Relaxed structures: AgAl4

Films of AgAl4 with (10-11) faces were cut to different thicknesses. Each has the bulk's composition, and bare surfaces. Indices refer to the conventional cell of the ordered crystal (R-3m). On the cubic axes of the simpler crystal in which Al and Ag aren't told apart, (10-11) is of the type {733}. The in-plane lattice was held at the bulk's, and all atoms relaxed.

AgAl4 (R-3m), relaxed in PBEsol (VASP):
{"group": "R-3m", "cell": {"a": 2.884, "c": 33.796}, "sites": [["Ag", "3a", 0, 0, 0], ["Al", "6c", 0, 0, 0.2001], ["Al", "6c", 0, 0, 0.3996]]}

The (10-11) surface of AgAl4 (R-3m), 5.0 Å film, relaxed in PBEsol (VASP):
10
Lattice="2.8839 0 0 -1.4419 11.296 0 0 0 17.4811" pbc="T T F"
Al 0 2.133 6.671
Ag 1.442 0.078 7.422
Al 1.442 6.785 7.52
Al 0 4.524 7.569
Al 1.442 9.34 8.264
Al 1.442 2.508 9.217
Al 0 7.324 9.912
Al 1.442 5.063 9.961
Ag 0 0.474 10.059
Al 0 9.715 10.81

The (10-11) surface of AgAl4 (R-3m), 7.5 Å film, relaxed in PBEsol (VASP):
15
Lattice="2.8839 0 0 -1.4419 11.296 0 0 0 19.9718" pbc="T T F"
Al 0 2.28 6.841
Al 1.442 6.838 7.034
Ag 1.442 0.131 7.41
Al 0 4.663 8.006
Al 1.442 9.324 8.215
Al 1.442 2.514 9.283
Al 0 7.134 9.488
Ag 0 0.368 9.986
Al 1.442 4.898 10.483
Al 0 9.518 10.688
Al 0 2.708 11.757
Al 1.442 7.369 11.966
Ag 1.442 0.605 12.562
Al 0 5.194 12.938
Al 1.442 9.752 13.131

The (10-11) surface of AgAl4 (R-3m), 10.0 Å film, relaxed in PBEsol (VASP):
20
Lattice="2.8839 0 0 -1.4419 11.296 0 0 0 22.4624" pbc="T T F"
Al 0 2.353 6.81
Al 1.442 6.934 7.048
Ag 1.442 0.206 7.452
Al 0 4.749 7.962
Al 1.442 9.363 8.272
Al 1.442 2.576 9.225
Al 0 7.147 9.492
Ag 0 0.396 9.985
Al 1.442 4.933 10.5
Al 0 9.517 10.79
Al 0 2.699 11.673
Al 1.442 7.283 11.963
Ag 1.442 0.524 12.477
Al 0 5.069 12.971
Al 1.442 9.64 13.238
Al 1.442 2.853 14.191
Al 0 7.467 14.5
Ag 0 0.714 15.01
Al 1.442 5.282 15.415
Al 0 9.863 15.652
